Relaxed structures: AlB2As3

Hydrostatic pressure was applied to AlB2As3. The atoms and the lattice relaxed at each pressure.

AlB2As3 (P-6m2), at 0.5 GPa, relaxed in PBE+D3(BJ) (VASP):
{"group": "P-6m2", "cell": {"a": 3.381, "c": 21.004}, "sites": [["Al", "2g", 0, 0, 0.2736], ["As", "1c", "1/3", "2/3", 0], ["As", "1f", "2/3", "1/3", 0.5], ["As", "2h", "1/3", "2/3", 0.3476], ["As", "2i", "2/3", "1/3", 0.1487], ["B", "1a", 0, 0, 0], ["B", "1b", 0, 0, 0.5], ["B", "2g", 0, 0, 0.1724]]}

AlB2As3 (P-6m2), at 1 GPa, relaxed in PBE+D3(BJ) (VASP):
{"group": "P-6m2", "cell": {"a": 3.376, "c": 20.847}, "sites": [["Al", "2g", 0, 0, 0.274], ["As", "1c", "1/3", "2/3", 0], ["As", "1f", "2/3", "1/3", 0.5], ["As", "2h", "1/3", "2/3", 0.3486], ["As", "2i", "2/3", "1/3", 0.1483], ["B", "1a", 0, 0, 0], ["B", "1b", 0, 0, 0.5], ["B", "2g", 0, 0, 0.1722]]}
